Relaxed structures: HfTi3O8

In HfTi3O8, one Ti atom in 9 (site 1 of 3) was replaced by Nb or Bi. All runs used one cell of 36 atoms, in which the atoms and the lattice relaxed.

Nb substituting for Ti (site 1 of 3) in HfTi3O8 (Cm), 1 in 9, relaxed in PBEsol:
36
Lattice="-2.8043 0 7.1436 5.2685 5.7806 0.0148 -5.2685 5.7806 -0.0148" pbc="T T T"
O 1.83 3.855 0.661
O -3.408 5.781 0.657
O 1.83 7.707 0.661
O -0.347 3.856 1.905
O -5.59 5.781 1.902
O -0.347 7.705 1.905
Hf 1.613 3.857 2.677
Hf -3.612 5.781 2.697
Hf 1.613 7.704 2.677
O -3.162 3.846 2.864
O 2.108 5.781 2.884
O -3.162 7.715 2.864
O -1.663 1.919 3.456
O -1.666 5.781 3.478
O -1.663 9.642 3.456
Ti -1.345 3.839 3.601
Ti -6.618 5.781 3.602
Ti -1.345 7.722 3.601
O 0.453 3.848 4.359
O -4.808 5.781 4.353
O 0.453 7.713 4.359
O -1.742 3.827 5.517
O -7.006 5.781 5.503
O -1.742 7.734 5.517
Ti 0.099 3.809 6.245
Ti 0.099 7.753 6.245
Ti -5.054 5.781 6.253
O -4.723 3.854 6.399
O 0.526 5.781 6.402
O -4.723 7.707 6.399
O -3.274 1.932 6.975
O -3.252 5.781 6.959
O -3.274 9.629 6.975
Ti -2.869 3.859 7.118
Nb 2.382 5.781 7.116
Ti -2.869 7.703 7.118

Bi substituting for Ti (site 1 of 3) in HfTi3O8 (Cm), 1 in 9, spin-polarized, relaxed in PBEsol:
36
Lattice="-2.8255 -0.0035 7.1667 5.3698 5.8309 0.0358 -5.3497 5.8121 -0.0336" pbc="T T T"
O 1.798 3.808 0.676
O -3.327 5.826 0.707
O 1.832 7.821 0.68
O -0.339 3.917 1.929
O -0.318 7.719 1.934
O -5.58 5.87 2.063
Hf 1.643 3.893 2.71
Hf -3.593 5.824 2.74
Hf 1.65 7.765 2.71
O -3.165 3.859 2.883
O 2.182 5.828 2.916
O -3.161 7.784 2.911
O -1.687 9.717 3.45
O -1.703 1.936 3.452
O -1.651 5.845 3.534
Ti -1.362 3.738 3.621
Ti -1.347 7.686 3.636
Ti -1.309 11.534 3.617
O 0.44 3.818 4.367
O -4.804 5.76 4.369
O 0.458 7.808 4.381
O -6.912 5.881 5.438
O -1.783 3.852 5.532
O -1.763 7.827 5.542
Ti 0.061 3.917 6.267
Ti -5.098 5.896 6.252
Ti 0.081 7.948 6.28
O -4.813 3.92 6.416
O 0.379 5.787 6.391
O -4.758 7.729 6.398
O -3.456 2.079 6.973
O -3.252 5.817 6.974
O -3.444 9.559 6.998
Ti -2.909 3.909 7.164
Bi 2.461 5.828 7.164
Ti -2.901 7.73 7.159
